Relaxed structures: La2Ni2O5

In La2Ni2O5, one O atom in 20 (4-fold site) was replaced by N or S. All runs used one cell of 36 atoms, in which the atoms and the lattice relaxed.

N substituting for O (4-fold site) in La2Ni2O5 (C2/c), 1 in 20, spin-polarized, relaxed in r2SCAN:
{"group": "C2", "cell": {"a": 16.439, "b": 7.719, "c": 7.825, "beta": 115.02}, "sites": [["La", "4c", 0.0002, 0.8693, 0.7502], ["La", "4c", 0.0003, 0.3722, 0.2477], ["La", "4c", 0.2493, 0.8796, 0.4987], ["La", "4c", 0.2499, 0.3814, 0.9995], ["N", "2a", 0, 0.6788, 0], ["Ni", "4c", 0.1225, 0.6234, 0.1221], ["Ni", "4c", 0.125, 0.124, 0.1251], ["Ni", "4c", 0.1251, 0.126, 0.6254], ["Ni", "4c", 0.1253, 0.6245, 0.626], ["O", "2b", 0, 0.1839, 0.5], ["O", "4c", 0.1044, 0.3602, 0.0781], ["O", "4c", 0.1053, 0.8599, 0.5787], ["O", "4c", 0.118, 0.0962, 0.8839], ["O", "4c", 0.1199, 0.5943, 0.3855], ["O", "4c", 0.1331, 0.1543, 0.3672], ["O", "4c", 0.1348, 0.6536, 0.87], ["O", "4c", 0.1465, 0.8878, 0.1722], ["O", "4c", 0.1469, 0.3898, 0.6739], ["O", "4c", 0.249, 0.5721, 0.2493]]}

N substituting for O (4-fold site) in La2Ni2O5 (C2/c), 1 in 20, spin-polarized, relaxed in PBEsol:
{"group": "C2", "cell": {"a": 16.151, "b": 7.63, "c": 7.866, "beta": 116.32}, "sites": [["La", "4c", 0.0002, 0.3743, 0.7516], ["La", "4c", 0.0004, 0.8765, 0.2541], ["La", "4c", 0.249, 0.8758, 0.4975], ["La", "4c", 0.2491, 0.3765, 0.9973], ["N", "2a", 0, 0.6755, 0], ["Ni", "4c", 0.1194, 0.6235, 0.1196], ["Ni", "4c", 0.1235, 0.6245, 0.624], ["Ni", "4c", 0.1242, 0.124, 0.1245], ["Ni", "4c", 0.1259, 0.1249, 0.626], ["O", "2b", 0, 0.1778, 0.5], ["O", "4c", 0.1042, 0.363, 0.082], ["O", "4c", 0.1053, 0.865, 0.5841], ["O", "4c", 0.1207, 0.1041, 0.8843], ["O", "4c", 0.1228, 0.6038, 0.388], ["O", "4c", 0.1293, 0.146, 0.3659], ["O", "4c", 0.1306, 0.6464, 0.8654], ["O", "4c", 0.1451, 0.3851, 0.6666], ["O", "4c", 0.1462, 0.886, 0.1666], ["O", "4c", 0.2481, 0.5742, 0.2475]]}

S substituting for O (4-fold site) in La2Ni2O5 (C2/c), 1 in 20, spin-polarized, relaxed in r2SCAN:
{"group": "C2", "cell": {"a": 16.707, "b": 7.795, "c": 7.884, "beta": 113.0}, "sites": [["La", "4c", 0.0049, 0.3725, 0.7593], ["La", "4c", 0.0141, 0.9003, 0.2864], ["La", "4c", 0.2389, 0.3708, 0.4996], ["La", "4c", 0.2449, 0.8949, 0.992], ["Ni", "4c", 0.1247, 0.1252, 0.6308], ["Ni", "4c", 0.1263, 0.1245, 0.1274], ["Ni", "4c", 0.1284, 0.621, 0.6409], ["Ni", "4c", 0.1367, 0.6254, 0.1423], ["O", "2b", 0, 0.171, 0.5], ["O", "4c", 0.1029, 0.8552, 0.5955], ["O", "4c", 0.1054, 0.3566, 0.0795], ["O", "4c", 0.1119, 0.0895, 0.8822], ["O", "4c", 0.1141, 0.5872, 0.3958], ["O", "4c", 0.1217, 0.1572, 0.358], ["O", "4c", 0.1457, 0.3851, 0.6856], ["O", "4c", 0.1565, 0.6486, 0.8938], ["O", "4c", 0.1584, 0.8938, 0.1949], ["O", "4c", 0.2455, 0.0654, 0.7199], ["S", "2a", 0, 0.6824, 0]]}

S substituting for O (4-fold site) in La2Ni2O5 (C2/c), 1 in 20, spin-polarized, relaxed in PBEsol (doubtful):
{"group": "C2", "cell": {"a": 16.466, "b": 7.554, "c": 8.015, "beta": 115.14}, "sites": [["La", "4c", 0.0049, 0.3824, 0.76], ["La", "4c", 0.0059, 0.9023, 0.28], ["La", "4c", 0.2447, 0.3636, 0.5035], ["La", "4c", 0.2491, 0.8824, 0.9986], ["Ni", "4c", 0.1242, 0.1253, 0.6248], ["Ni", "4c", 0.1266, 0.1226, 0.1273], ["Ni", "4c", 0.1273, 0.6221, 0.633], ["Ni", "4c", 0.1357, 0.6222, 0.1398], ["O", "2b", 0, 0.1794, 0.5], ["O", "4c", 0.1012, 0.8632, 0.5902], ["O", "4c", 0.1044, 0.3631, 0.0838], ["O", "4c", 0.1209, 0.1485, 0.3559], ["O", "4c", 0.1209, 0.1038, 0.8883], ["O", "4c", 0.1233, 0.597, 0.3971], ["O", "4c", 0.1419, 0.6438, 0.8777], ["O", "4c", 0.1461, 0.3807, 0.6772], ["O", "4c", 0.1581, 0.884, 0.1839], ["O", "4c", 0.2443, 0.0593, 0.7272], ["S", "2a", 0, 0.6885, 0]]}
